Computed properties of LiO2F (P42/ncm)

LiO2F was built from LiO2Cl (P42/ncm) by replacing Cl by F.

VASP relaxed the cell in rev-vdW-DF2, with PBE PAW potentials (Li_sv, O, F), a 520 eV cutoff, Gaussian smearing of 0.02 eV. That geometry also served for the hybrid HSE06+D3(BJ) (VASP). A copy was also relaxed with the machine-learned potential SevenNet-l3i5+D3(BJ).

Computing times, on virtual CPUs of a shared Intel Xeon server
Method | k-points | One run
rev-vdW-DF2 (VASP) | 6×6×3 | 5.7 min on 8 CPUs
r2SCAN+D3(BJ) (VASP) | 6×6×3 | 2.4 min on 4 CPUs
HSE06+D3(BJ) (VASP) | 3×3×2 | 2.2 min on 12 CPUs
RS-DDH (VASP) | 3×3×2 | 2.5 min on 12 CPUs
SevenNet-l3i5+D3(BJ) | n/a | 1 s on 1 CPU
One run is the wall time to compute the 16-atom cell from scratch, at fixed geometry with those k-points, plus any analysis of its bands, orbitals and charges, which differs between methods. One run of RS-DDH (VASP) leaves out the run for its permittivity.

A machine-learned potential finds that this structure, once disturbed, distorts and gains at least 796 meV per atom. Relaxed with rev-vdW-DF2 (Quantum ESPRESSO) in place of rev-vdW-DF2 (VASP), this cell has proportions that differ by 2%, so its geometry is uncertain.

The crystal is tetragonal (P42/ncm). Its primitive cell in extended XYZ format, in Å:
16
Lattice="4.9217 0 0 0 4.9217 0 0 0 8.8327" pbc="T T T"
Li 0 0 4.416
Li 2.461 2.461 0
Li 2.461 2.461 4.416
Li 0 0 0
O 1.535 3.995 8.138
O 0.926 3.387 5.112
O 3.387 3.995 3.721
O 3.995 3.387 0.695
O 3.387 0.926 8.138
O 3.995 1.535 5.112
O 1.535 0.926 3.721
O 0.926 1.535 0.695
F 2.461 0 7.338
F 0 2.461 5.911
F 2.461 0 2.922
F 0 2.461 1.495

Li has 4 O at 1.92 Å.

Method | Band gap (eV) | Formation energy (eV/atom) | Volume per atom (Å³) | Highest TO phonon at Γ (cm⁻¹)
rev-vdW-DF2 | 1.13 | −0.217 | 13.37 | 674
HSE06+D3(BJ) | 3.71 | n/a | n/a | n/a
SevenNet-l3i5+D3(BJ) | n/a | −0.192 | 14.10 | 701

In rev-vdW-DF2 the valence edge is mainly O p; the conduction edge is mainly O p. In Quantum ESPRESSO, rev-vdW-DF2 gives a band gap of 1.24 eV and a volume per atom of 13.75 Å³.

At 0 K, rev-vdW-DF2 finds it unstable, with imaginary vibration at the zone centre (down to 31i cm⁻¹).